Computed properties of Nb2SbAu9 (P-3m1)

This crystal was built from VRh3 (Pm-3m) by replacing Rh by Au, then replacing 66.7% of the V by Nb in an ordered pattern, then replacing V by Sb.

r2SCAN: meta-GGA DFT (our DFT code), gave the structure
PBEsol: plane-wave DFT (our DFT code), relaxed for itself
MACE-MPA-0: machine-learned potential, relaxed for itself
TM: meta-GGA DFT (VASP), at the r2SCAN geometry

Computing times, on virtual CPUs of a shared Intel Xeon server
Method | k-points | One run
r2SCAN (our DFT code) | 6×6×5 | 2.7 min on 1 CPU
PBEsol (our DFT code) | 6×6×5 | 61 s on 1 CPU
TM (VASP) | 6×6×5 | not given
r2SCAN+D3(BJ)-ATM (our DFT code) | 6×6×5 | 1.9 min on 1 CPU
MACE-MPA-0 | n/a | under 1 s on 1 CPU
One run is the wall time to compute the 12-atom cell from scratch, at fixed geometry with those k-points, plus any analysis of its bands, orbitals and charges, which differs between methods.

TM is Tao and Mo's meta-GGA, which comes from an expansion of the density matrix. The density of states is a broadened average over interpolated bands, and can be 20% or more from the value at the Fermi level itself. A review of the runs doubts the density of states, highest phonon at Γ and formation energy from r2SCAN (our DFT code), PBEsol (our DFT code), TM (VASP) and r2SCAN+D3(BJ)-ATM (our DFT code), as a missing or small moment may come from starting with too little spin, or none.

data_Nb2SbAu9
_symmetry_space_group_name_H-M 'P-3m1'
_symmetry_Int_Tables_number 164
_cell_length_a 6.162
_cell_length_b 6.162
_cell_length_c 6.75
_cell_angle_alpha 90
_cell_angle_beta 90
_cell_angle_gamma 120
loop_
_atom_site_label
_atom_site_fract_x
_atom_site_fract_y
_atom_site_fract_z
Nb1 0.6667 0.3333 0.3476
Sb1 0 0 0
Au1 0.1707 0.3413 0.3371
Au2 0 0.5 0

At 0 K, r2SCAN finds it unstable, with imaginary vibration at the zone centre (down to 27i cm⁻¹). In r2SCAN it is unstable against its elements.

Property | r2SCAN | PBEsol | MACE-MPA-0 | TM
Formation energy (eV/atom) | 0.164 | 0.126 | 0.129 | n/a
Volume per atom (Å³) | 18.50 | 17.90 | 18.72 | n/a
Bulk modulus (GPa) | n/a | 156 | 131 | n/a
Density of states within 0.4 eV of E_F (states/eV per atom) | 0.82 | 0.99 | n/a | 0.90
Shear modulus (GPa) | n/a | 8 | 16 | n/a
Debye temperature from elasticity (K) | n/a | 91 | 130 | n/a
Highest phonon at Γ (cm⁻¹) | 176 | 178 | 138 | n/a

It has no band gap in r2SCAN, and the states at the Fermi level are mainly Nb d and Au d.